Relaxed structures: LuTaO4

Films of LuTaO4 with (010) faces were cut to different thicknesses. Each has the bulk's composition, and bare surfaces. The in-plane lattice was held at the bulk's, and all atoms relaxed.

LuTaO4 (P2/c), relaxed in PBEsol (VASP):
{"group": "P2/c", "cell": {"a": 5.057, "b": 5.386, "c": 5.23, "beta": 96.4}, "sites": [["Lu", "2e", 0, 0.2328, 0.75], ["O", "4g", 0.2471, 0.0784, 0.0953], ["O", "4g", 0.2649, 0.437, 0.4951], ["Ta", "2f", 0.5, 0.3029, 0.25]]}

The (010) surface of LuTaO4 (P2/c), 5.4 Å film, relaxed in PBEsol (VASP):
12
Lattice="5.2304 -0.0003 0 -0.5623 5.0252 0 0 0 17.5402" pbc="T T F"
O 0.014 1.412 6.517
O 2.039 3.613 6.517
Lu 3.923 0 7.49
Ta 1.026 2.513 7.59
O 2.386 1.288 8.313
O -0.333 3.737 8.313
O 5.001 1.288 9.227
O 2.282 3.737 9.227
Ta 3.642 2.512 9.95
Lu 1.308 0 10.05
O 2.629 1.412 11.023
O 4.654 3.613 11.023

The (010) surface of LuTaO4 (P2/c), 10.8 Å film, relaxed in PBEsol (VASP):
24
Lattice="5.2304 -0.0003 0 -0.5623 5.0252 0 0 0 22.9238" pbc="T T F"
O 0.042 1.395 6.491
O 2.011 3.63 6.491
Lu 3.923 0 7.449
Ta 1.026 2.513 7.584
O 2.44 1.315 8.318
O -0.388 3.71 8.318
O 5.077 1.34 9.151
O 2.207 3.685 9.151
Ta 3.642 2.512 9.81
Lu 1.308 0 10.2
O 2.954 1.242 10.995
O 4.33 3.783 10.995
O 0.338 1.242 11.929
O 1.715 3.783 11.929
Lu 3.923 0 12.724
Ta 1.026 2.513 13.114
O 2.462 1.34 13.772
O -0.409 3.685 13.772
O 5.056 1.315 14.606
O 2.228 3.71 14.606
Ta 3.642 2.512 15.34
Lu 1.308 0 15.475
O 2.657 1.395 16.433
O 4.626 3.63 16.433

The (010) surface of LuTaO4 (P2/c), 16.2 Å film, relaxed in PBEsol (VASP):
36
Lattice="5.2304 -0.0003 0 -0.5623 5.0252 0 0 0 28.3074" pbc="T T F"
O 0.041 1.396 6.472
O 2.012 3.629 6.472
Lu 3.923 0 7.433
Ta 1.026 2.513 7.566
O 2.437 1.314 8.305
O -0.384 3.711 8.305
O 5.071 1.338 9.129
O 2.212 3.687 9.129
Ta 3.642 2.512 9.792
Lu 1.308 0 10.183
O 2.959 1.247 10.986
O 4.325 3.778 10.986
O 0.358 1.232 11.896
O 1.695 3.793 11.896
Lu 3.923 0 12.697
Ta 1.026 2.513 13.093
O 2.471 1.342 13.786
O 4.813 3.683 13.786
O -0.145 1.342 14.521
O 2.198 3.683 14.521
Ta 3.642 2.512 15.214
Lu 1.308 0 15.611
O 2.973 1.232 16.411
O 4.31 3.792 16.411
O 0.343 1.247 17.322
O 1.71 3.778 17.322
Lu 3.923 0 18.124
Ta 1.026 2.513 18.516
O 2.456 1.338 19.178
O -0.403 3.687 19.178
O 5.053 1.313 20.003
O 2.231 3.711 20.003
Ta 3.642 2.512 20.741
Lu 1.308 0 20.875
O 2.656 1.396 21.835
O 4.627 3.628 21.835
